Computed properties of Zr2CoGa3 (P63/mmc)

The starting structure is a calculated one from the Alexandria database (agm002264968).

Structure relaxed by r2SCAN in our DFT code. Also run on that structure: the hybrid HSE06 (our DFT code). Relaxed separately: PBEsol (our DFT code) and the machine-learned potential MACE-MPA-0.

Computing times, on virtual CPUs of a shared AMD EPYC server
Method | k-points | One run
r2SCAN (our DFT code) | 7×7×4 | 49 s on 1 CPU
r2SCAN (GPAW) | 7×7×4 | not given
PBEsol (our DFT code) | 7×7×4 | 25 s on 1 CPU
r2SCAN (our DFT code, second run) | 7×7×4 | 31 s on 1 CPU
HSE06 (our DFT code) | 7×7×4 | 42 s on 8 CPUs
MACE-MPA-0 | n/a | under 1 s on 1 CPU
One run is the wall time to compute the 12-atom cell from scratch, at fixed geometry with those k-points, plus any analysis of its bands, orbitals and charges, which differs between methods.

The properties listed below are for a state with no moment on Co. HSE06 tends to make a metal's bands too wide and its moments too large, so a GGA is often nearer to measurement. The density of states is a broadened average over interpolated bands, and can be 20% or more from the value at the Fermi level itself.

data_Zr2CoGa3
_symmetry_space_group_name_H-M 'P63/mmc'
_symmetry_Int_Tables_number 194
_cell_length_a 5.214
_cell_length_b 5.214
_cell_length_c 8.116
_cell_angle_alpha 90
_cell_angle_beta 90
_cell_angle_gamma 120
loop_
_atom_site_label
_atom_site_fract_x
_atom_site_fract_y
_atom_site_fract_z
Co1 0 0 0
Ga1 0.3317 0.1658 0.25
Zr1 0.3333 0.6667 0.0635

Property | Method and value
Formation energy (eV/atom) | r2SCAN gives −0.522, PBEsol gives −0.572, MACE-MPA-0 gives −0.547
Volume per atom (Å³) | r2SCAN gives 15.92, PBEsol gives 15.60, MACE-MPA-0 gives 16.00
Bulk modulus (GPa) | PBEsol gives 144, MACE-MPA-0 gives 153
Density of states within 0.4 eV of E_F (states/eV per atom) | r2SCAN gives 0.88, HSE06 gives 0.67, PBEsol gives 0.94
Shear modulus (GPa) | PBEsol gives 85, MACE-MPA-0 gives 76
Debye temperature from elasticity (K) | PBEsol gives 432, MACE-MPA-0 gives 411
Highest phonon at Γ (cm⁻¹) | PBEsol gives 304, MACE-MPA-0 gives 250

It has no band gap in r2SCAN, and the states at the Fermi level are mainly Zr d and Co d. It has none in HSE06 either.

At 0 K, PBEsol finds no imaginary vibration at the zone centre.